Computed properties of Au8Zn2Al (C2/m)

Au8Zn2Al was derived from Au8Zn2In (C2/m) by replacing In by Ga, then replacing Ga by Al.

The DFT code relaxed the cell in PBEsol, with the DFT code's soft PAW datasets, plane waves to 420 eV, Gaussian smearing of 0.1 eV. A copy was also relaxed with the hybrid HSE06, r2SCAN and the hybrid HISS.

Computing times, on virtual CPUs of a shared AMD EPYC server
Method | k-points | One run
PBEsol | 7×5×7 | 91 s on 1 CPU
r2SCAN | 7×5×7 | 80 s on 1 CPU
HSE06 | 7×5×7 | 2 min on 12 CPUs
HISS | 7×5×7 | 92 s on 12 CPUs
One run is the wall time to compute the 11-atom cell from scratch, at fixed geometry with those k-points, plus any analysis of its bands, orbitals and charges, which differs between methods.

HSE06 tends to make a metal's bands too wide and its moments too large, so a GGA is often nearer to measurement. HISS tends to make a metal's bands too wide and its moments too large, so a GGA is often nearer to measurement. HISS is a doubly range-separated hybrid on PBE, with exact exchange only at middle range. The density of states is a broadened average over interpolated bands, and can be 20% or more from the value at the Fermi level itself.

The crystal is monoclinic (C2/m). Its primitive cell in POSCAR format:
Au8Zn2Al
1.0
0 4.0803 0
-2.0148 0 6.1351
7.1409 -2.0401 -0.0199
Zn Al Au
2 1 8
Direct
0.2849 0.3475 0.5698
0.7151 0.6525 0.4302
0 0 0
0.0995 0.4512 0.199
0.9005 0.5488 0.801
0.1743 0.9228 0.3486
0.8257 0.0772 0.6514
0.3472 0.7878 0.6944
0.6528 0.2122 0.3056
0.4613 0.2607 0.9226
0.5387 0.7393 0.0774

At 0 K, PBEsol finds no imaginary vibration at the zone centre.

Property | Method and value
Formation energy (eV/atom) | PBEsol gives −0.198, HSE06 gives −0.199, r2SCAN gives −0.182
Volume per atom (Å³) | PBEsol gives 16.24, HSE06 gives 16.71, r2SCAN gives 16.79, HISS gives 16.59
Bulk modulus (GPa) | PBEsol gives 147, r2SCAN gives 116
Density of states within 0.4 eV of E_F (states/eV per atom) | PBEsol gives 0.27, HSE06 gives 0.24, r2SCAN gives 0.26, HISS gives 0.22
Shear modulus (GPa) | PBEsol gives 26, r2SCAN gives 14
Debye temperature from elasticity (K) | PBEsol gives 170, r2SCAN gives 127

It has no band gap in PBEsol. It has none in HSE06 or HISS either. The machine-learned potential PET-MAD-S 1.6 has no result, as it relaxes the crystal to another structure.